Relaxed structures: Pb3P2O8

Biaxial strain was applied to Pb3P2O8 in the (11-20) plane. Positive strain is tensile. Indices refer to the conventional cell of the ordered crystal (R-3m). The atoms and the rest of the lattice relaxed, so that the only stress is the imposed one.

Pb3P2O8 (R-3m), unstable to distortion according to a learned potential, relaxed in rev-vdW-DF2 (VASP):
{"group": "R-3m", "cell": {"a": 5.493, "c": 20.259}, "sites": [["O", "6c", 0, 0, 0.328], ["O", "18h", 0.0245, 0.5122, 0.2361], ["P", "6c", 0, 0, 0.4044], ["Pb", "3a", 0, 0, 0], ["Pb", "6c", 0, 0, 0.2108]]}

Pb3P2O8 (R-3m), +1% biaxial strain in the (11-20) plane, relaxed in rev-vdW-DF2 (VASP):
{"group": "C2/m", "cell": {"a": 9.609, "b": 5.432, "c": 7.535, "beta": 115.16}, "sites": [["O", "4i", 0.1681, 0.5, 0.0153], ["O", "4i", 0.2263, 0.5, 0.7143], ["O", "8j", 0.004, 0.2649, 0.2917], ["P", "4i", 0.0969, 0.5, 0.7883], ["Pb", "2a", 0, 0, 0], ["Pb", "4i", 0.2076, 0, 0.6356]]}

Pb3P2O8 (R-3m), +2% biaxial strain in the (11-20) plane, relaxed in rev-vdW-DF2 (VASP):
{"group": "C2/m", "cell": {"a": 9.704, "b": 5.388, "c": 7.61, "beta": 115.16}, "sites": [["O", "4i", 0.1653, 0.5, 0.0151], ["O", "4i", 0.2286, 0.5, 0.7202], ["O", "8j", 0.0002, 0.2623, 0.2908], ["P", "4i", 0.0985, 0.5, 0.7904], ["Pb", "2a", 0, 0, 0], ["Pb", "4i", 0.2046, 0, 0.639]]}

Pb3P2O8 (R-3m), +3% biaxial strain in the (11-20) plane, relaxed in rev-vdW-DF2 (VASP):
{"group": "C2/m", "cell": {"a": 9.799, "b": 5.357, "c": 7.684, "beta": 115.16}, "sites": [["O", "4i", 0.1633, 0.5, 0.0155], ["O", "4i", 0.2307, 0.5, 0.7263], ["O", "8j", 0.0036, 0.2604, 0.711], ["P", "4i", 0.1004, 0.5, 0.793], ["Pb", "2a", 0, 0, 0], ["Pb", "4i", 0.2022, 0, 0.6428]]}

Pb3P2O8 (R-3m), +3% biaxial strain in the (11-20) plane, other dimensions held, relaxed in rev-vdW-DF2 (VASP):
{"group": "C2/m", "cell": {"a": 9.799, "b": 5.493, "c": 7.684, "beta": 115.16}, "sites": [["O", "4i", 0.1668, 0.5, 0.0171], ["O", "4i", 0.2313, 0.5, 0.7259], ["O", "8j", 0.0051, 0.265, 0.7146], ["P", "4i", 0.1019, 0.5, 0.7941], ["Pb", "2a", 0, 0, 0], ["Pb", "4i", 0.2026, 0, 0.6469]]}
